Relaxed structures: ZnMoN2

In ZnMoN2, every Zn atom was replaced by Mg or Cd. Each began in the structure of ZnMoN2, and the atoms and the lattice relaxed within its symmetry.

ZnMoN2 (P63mc), relaxed in r2SCAN (VASP):
{"group": "P6_3mc", "cell": {"a": 2.919, "c": 11.434}, "sites": [["Mo", "2b", "1/3", "2/3", 0.2294], ["N", "2b", "1/3", "2/3", 0.6126], ["N", "2b", "1/3", "2/3", 0.8354], ["Zn", "2b", "1/3", "2/3", 0]]}

ZnMoN2 (P63mc), relaxed in vdW-DF3-opt1 (Quantum ESPRESSO):
{"group": "P6_3mc", "cell": {"a": 2.906, "c": 11.435}, "sites": [["Mo", "2b", "1/3", "2/3", 0.2292], ["N", "2b", "1/3", "2/3", 0.6133], ["N", "2b", "1/3", "2/3", 0.8353], ["Zn", "2b", "1/3", "2/3", 0.9995]]}

ZnMoN2 (P63mc), relaxed in LDA (Quantum ESPRESSO):
{"group": "P6_3mc", "cell": {"a": 2.877, "c": 11.302}, "sites": [["Mo", "2b", "1/3", "2/3", 0.2292], ["N", "2b", "1/3", "2/3", 0.6128], ["N", "2b", "1/3", "2/3", 0.8356], ["Zn", "2b", "1/3", "2/3", 0.9998]]}

ZnMoN2 (P63mc), relaxed in SCAN (VASP):
{"group": "P6_3mc", "cell": {"a": 2.913, "c": 11.414}, "sites": [["Mo", "2b", "1/3", "2/3", 0.2293], ["N", "2b", "1/3", "2/3", 0.6125], ["N", "2b", "1/3", "2/3", 0.8356], ["Zn", "2b", "1/3", "2/3", 0.0001]]}

ZnMoN2 (P63mc), relaxed in BLYP (SIESTA):
{"group": "P6_3mc", "cell": {"a": 2.98, "c": 11.624}, "sites": [["Mo", "2b", "1/3", "2/3", 0.2296], ["N", "2b", "1/3", "2/3", 0.6137], ["N", "2b", "1/3", "2/3", 0.8346], ["Zn", "2b", "1/3", "2/3", 0.9994]]}

MgMoN2 (P63mc), unstable to distortion according to a learned potential, relaxed in vdW-DF3-opt1 (Quantum ESPRESSO):
{"group": "P6_3mc", "cell": {"a": 2.93, "c": 11.581}, "sites": [["Mg", "2b", "1/3", "2/3", 0.0022], ["Mo", "2b", "1/3", "2/3", 0.2291], ["N", "2b", "1/3", "2/3", 0.6127], ["N", "2b", "1/3", "2/3", 0.8334]]}

MgMoN2 (P63mc), unstable to distortion according to a learned potential, relaxed in LDA (Quantum ESPRESSO):
{"group": "P6_3mc", "cell": {"a": 2.901, "c": 11.48}, "sites": [["Mg", "2b", "1/3", "2/3", 0.0021], ["Mo", "2b", "1/3", "2/3", 0.229], ["N", "2b", "1/3", "2/3", 0.6132], ["N", "2b", "1/3", "2/3", 0.8332]]}

MgMoN2 (P63mc), unstable to distortion according to a learned potential, relaxed in SCAN (VASP):
{"group": "P6_3mc", "cell": {"a": 2.934, "c": 11.536}, "sites": [["Mg", "2b", "1/3", "2/3", 0.0028], ["Mo", "2b", "1/3", "2/3", 0.2291], ["N", "2b", "1/3", "2/3", 0.6115], ["N", "2b", "1/3", "2/3", 0.8339]]}

CdMoN2 (P63mc), relaxed in PBEsol (VASP):
{"group": "P6_3mc", "cell": {"a": 2.947, "c": 12.565}, "sites": [["Cd", "2b", "1/3", "2/3", 0.994], ["Mo", "2b", "1/3", "2/3", 0.2297], ["N", "2b", "1/3", "2/3", 0.6308], ["N", "2b", "1/3", "2/3", 0.8229]]}

CdMoN2 (P63mc), relaxed in vdW-DF3-opt1 (Quantum ESPRESSO):
{"group": "P6_3mc", "cell": {"a": 2.955, "c": 12.609}, "sites": [["Cd", "2b", "1/3", "2/3", 0.9938], ["Mo", "2b", "1/3", "2/3", 0.2298], ["N", "2b", "1/3", "2/3", 0.6308], ["N", "2b", "1/3", "2/3", 0.823]]}

CdMoN2 (P63mc), relaxed in LDA (Quantum ESPRESSO):
{"group": "P6_3mc", "cell": {"a": 2.923, "c": 12.422}, "sites": [["Cd", "2b", "1/3", "2/3", 0.9941], ["Mo", "2b", "1/3", "2/3", 0.2297], ["N", "2b", "1/3", "2/3", 0.6298], ["N", "2b", "1/3", "2/3", 0.8238]]}

CdMoN2 (P63mc), relaxed in SCAN (VASP):
{"group": "P6_3mc", "cell": {"a": 2.961, "c": 12.59}, "sites": [["Cd", "2b", "1/3", "2/3", 0.9941], ["Mo", "2b", "1/3", "2/3", 0.2298], ["N", "2b", "1/3", "2/3", 0.6301], ["N", "2b", "1/3", "2/3", 0.8233]]}

CdMoN2 (P63mc), relaxed in BLYP (SIESTA):
{"group": "P6_3mc", "cell": {"a": 3.031, "c": 12.929}, "sites": [["Cd", "2b", "1/3", "2/3", 0.9934], ["Mo", "2b", "1/3", "2/3", 0.2301], ["N", "2b", "1/3", "2/3", 0.6327], ["N", "2b", "1/3", "2/3", 0.8212]]}

CdMoN2 (P63mc), held on the lattice of ZnMoN2, relaxed in r2SCAN (VASP):
{"group": "P6_3mc", "cell": {"a": 2.919, "c": 11.434}, "sites": [["Cd", "2b", "1/3", "2/3", 0.997], ["Mo", "2b", "1/3", "2/3", 0.2303], ["N", "2b", "1/3", "2/3", 0.6231], ["N", "2b", "1/3", "2/3", 0.827]]}

CdMoN2 (P63mc), held on the lattice of ZnMoN2, relaxed in vdW-DF3-opt1 (Quantum ESPRESSO):
{"group": "P6_3mc", "cell": {"a": 2.906, "c": 11.435}, "sites": [["Cd", "2b", "1/3", "2/3", 0.9967], ["Mo", "2b", "1/3", "2/3", 0.2301], ["N", "2b", "1/3", "2/3", 0.6235], ["N", "2b", "1/3", "2/3", 0.8271]]}

CdMoN2 (P63mc), held on the lattice of ZnMoN2, relaxed in LDA (Quantum ESPRESSO):
{"group": "P6_3mc", "cell": {"a": 2.877, "c": 11.302}, "sites": [["Cd", "2b", "1/3", "2/3", 0.9969], ["Mo", "2b", "1/3", "2/3", 0.23], ["N", "2b", "1/3", "2/3", 0.6232], ["N", "2b", "1/3", "2/3", 0.8274]]}

CdMoN2 (P63mc), held on the lattice of ZnMoN2, relaxed in SCAN (VASP):
{"group": "P6_3mc", "cell": {"a": 2.913, "c": 11.413}, "sites": [["Cd", "2b", "1/3", "2/3", 0.997], ["Mo", "2b", "1/3", "2/3", 0.2302], ["N", "2b", "1/3", "2/3", 0.6231], ["N", "2b", "1/3", "2/3", 0.8272]]}
